Relaxed structures: GeSi3

In GeSi3, every Ge atom was replaced by C or Pb. Each began in the structure of GeSi3, and the atoms and the lattice relaxed within its symmetry.

CSi3 (C2/m), relaxed in r2SCAN+rVV10:
{"group": "C2/m", "cell": {"a": 11.603, "b": 3.414, "c": 6.144, "beta": 100.4}, "sites": [["C", "4i", 0.0256, 0, 0.8851], ["Si", "4i", 0.0218, 0.5, 0.2965], ["Si", "4i", 0.1935, 0, 0.9182], ["Si", "4i", 0.2247, 0.5, 0.3846]]}

CSi3 (C2/m), relaxed in HSE06:
{"group": "C2/m", "cell": {"a": 11.592, "b": 3.416, "c": 6.126, "beta": 100.37}, "sites": [["C", "4i", 0.0255, 0, 0.8857], ["Si", "4i", 0.0221, 0.5, 0.2957], ["Si", "4i", 0.1933, 0, 0.9192], ["Si", "4i", 0.2252, 0.5, 0.3848]]}

PbSi3 (C2/m), relaxed in r2SCAN+rVV10:
{"group": "C2/m", "cell": {"a": 13.559, "b": 4.079, "c": 7.068, "beta": 99.29}, "sites": [["Pb", "4i", 0.0348, 0, 0.8226], ["Si", "4i", 0.0412, 0.5, 0.3711], ["Si", "4i", 0.2177, 0.5, 0.4136], ["Si", "4i", 0.2315, 0, 0.9047]]}

PbSi3 (C2/m), relaxed in HSE06:
{"group": "C2/m", "cell": {"a": 13.562, "b": 4.087, "c": 7.071, "beta": 99.31}, "sites": [["Pb", "4i", 0.0344, 0, 0.8225], ["Si", "4i", 0.0408, 0.5, 0.3701], ["Si", "4i", 0.2177, 0.5, 0.4134], ["Si", "4i", 0.2309, 0, 0.9046]]}

PbSi3 (C2/m), held on the lattice of GeSi3, relaxed in r2SCAN:
{"group": "C2/m", "cell": {"a": 12.884, "b": 3.888, "c": 6.726, "beta": 100.03}, "sites": [["Pb", "4i", 0.0374, 0, 0.8235], ["Si", "4i", 0.0425, 0.5, 0.3717], ["Si", "4i", 0.2192, 0.5, 0.4143], ["Si", "4i", 0.2352, 0, 0.9053]]}

PbSi3 (C2/m), held on the lattice of GeSi3, relaxed in PBEsol:
{"group": "C2/m", "cell": {"a": 12.865, "b": 3.883, "c": 6.714, "beta": 100.03}, "sites": [["Pb", "4i", 0.039, 0, 0.8239], ["Si", "4i", 0.0431, 0.5, 0.372], ["Si", "4i", 0.2197, 0.5, 0.4151], ["Si", "4i", 0.2373, 0, 0.9056]]}

PbSi3 (C2/m), held on the lattice of GeSi3, relaxed in r2SCAN+rVV10:
{"group": "C2/m", "cell": {"a": 12.859, "b": 3.88, "c": 6.712, "beta": 100.03}, "sites": [["Pb", "4i", 0.0377, 0, 0.8237], ["Si", "4i", 0.0426, 0.5, 0.3716], ["Si", "4i", 0.2193, 0.5, 0.4144], ["Si", "4i", 0.2355, 0, 0.9054]]}

PbSi3 (C2/m), held on the lattice of GeSi3, relaxed in HSE06:
{"group": "C2/m", "cell": {"a": 12.884, "b": 3.888, "c": 6.726, "beta": 100.02}, "sites": [["Pb", "4i", 0.0369, 0, 0.8236], ["Si", "4i", 0.0421, 0.5, 0.3708], ["Si", "4i", 0.219, 0.5, 0.4142], ["Si", "4i", 0.2344, 0, 0.9052]]}
